Relaxed structures: Co2Pd

Biaxial strain was applied to Co2Pd in the (0001) plane. Positive strain is tensile. Indices refer to the conventional cell of the ordered crystal (P-3m1). On the cubic axes of the simpler crystal in which Co and Pd aren't told apart, (0001) is of the type {111}. The atoms and the rest of the lattice relaxed, so that the only stress is the imposed one.

Co2Pd (P-3m1), spin-polarized, relaxed in PBEsol (VASP):
{"group": "P-3m1", "cell": {"a": 2.588, "c": 6.204}, "sites": [["Co", "2d", "1/3", "2/3", 0.3494], ["Pd", "1a", 0, 0, 0]]}

Co2Pd (P-3m1), spin-polarized, relaxed in r2SCAN (GPAW):
{"group": "P-3m1", "cell": {"a": 2.62, "c": 6.264}, "sites": [["Co", "2d", "1/3", "2/3", 0.3492], ["Pd", "1a", 0, 0, 0]]}

Co2Pd (P-3m1), -1% biaxial strain in the (0001) plane, spin-polarized, relaxed in PBEsol (VASP):
{"group": "P-3m1", "cell": {"a": 2.562, "c": 6.245}, "sites": [["Co", "2d", "1/3", "2/3", 0.3495], ["Pd", "1a", 0, 0, 0]]}

Co2Pd (P-3m1), -2% biaxial strain in the (0001) plane, spin-polarized, relaxed in PBEsol (VASP):
{"group": "P-3m1", "cell": {"a": 2.536, "c": 6.288}, "sites": [["Co", "2d", "1/3", "2/3", 0.3496], ["Pd", "1a", 0, 0, 0]]}

Co2Pd (P-3m1), -3% biaxial strain in the (0001) plane, spin-polarized, relaxed in PBEsol (VASP):
{"group": "P-3m1", "cell": {"a": 2.51, "c": 6.331}, "sites": [["Co", "2d", "1/3", "2/3", 0.3497], ["Pd", "1a", 0, 0, 0]]}

Co2Pd (P-3m1), -3% biaxial strain in the (0001) plane, spin-polarized, relaxed in r2SCAN (GPAW):
{"group": "P-3m1", "cell": {"a": 2.542, "c": 6.392}, "sites": [["Co", "2d", "1/3", "2/3", 0.3493], ["Pd", "1a", 0, 0, 0]]}

Co2Pd (P-3m1), -3% biaxial strain in the (0001) plane, other dimensions held, spin-polarized, relaxed in PBEsol (VASP):
{"group": "P-3m1", "cell": {"a": 2.51, "c": 6.204}, "sites": [["Co", "2d", "1/3", "2/3", 0.3491], ["Pd", "1a", 0, 0, 0]]}
